Ba3Y2O5F2 (I4/mmm)

Ba3Y2O5F2 was derived from Ba3In2O5F2 (I4/mmm) by replacing In by Y.

PBEsol: plane-wave DFT (Quantum ESPRESSO), gave the structure
PBE0: hybrid DFT (VASP), at the PBEsol geometry
SevenNet-0: machine-learned potential, relaxed for itself
LAK: meta-GGA DFT (VASP), relaxed for itself

Computing times, on virtual CPUs of a shared server
Method | k-points | One run
PBEsol (Quantum ESPRESSO) | 6×6×6 | 2.3 min on 6 CPUs
LAK (VASP) | 6×6×6 | not given
PBE0 (VASP) | 3×3×3 | not given
SevenNet-0 | n/a | under 1 s on 1 CPU
One run is the wall time to compute the 12-atom cell from scratch, at fixed geometry with those k-points, plus any analysis of its bands, orbitals and charges, which differs between methods.

A machine-learned potential finds that this structure, once disturbed, distorts and gains at least 15 meV per atom.

The crystal is tetragonal, I4/mmm (No. 139), with a = 4.374 Å, c = 22.349 Å. Its sites are O 8g (0, 1/2, 0.1076), 2a (0, 0, 0); F 4e (0, 0, 0.2054); Y 4e (0, 0, 0.0958); Ba 2b (0, 0, 1/2), 4e (0, 0, 0.3235). Y has 1 F at 2.45 and 5 O at 2.14 to 2.20 Å.

At 0 K, SevenNet-0 finds it unstable, with imaginary vibration at the zone centre (down to 54i cm⁻¹).

Band gap (eV): PBEsol gives 3.70, PBE0 gives 6.05, LAK gives 3.92
Formation energy (eV/atom): PBEsol gives −3.359, SevenNet-0 gives −3.301, LAK gives −3.645
Volume per atom (Å³): PBEsol gives 17.81, SevenNet-0 gives 18.78, LAK gives 18.51
Bulk modulus (GPa): SevenNet-0 gives 85
Harmonic-mean electron mass (m_e): PBEsol gives 0.444
Harmonic-mean hole mass (m_e): PBEsol gives 1.09

In PBEsol the gap is direct; the valence edge is mainly O p.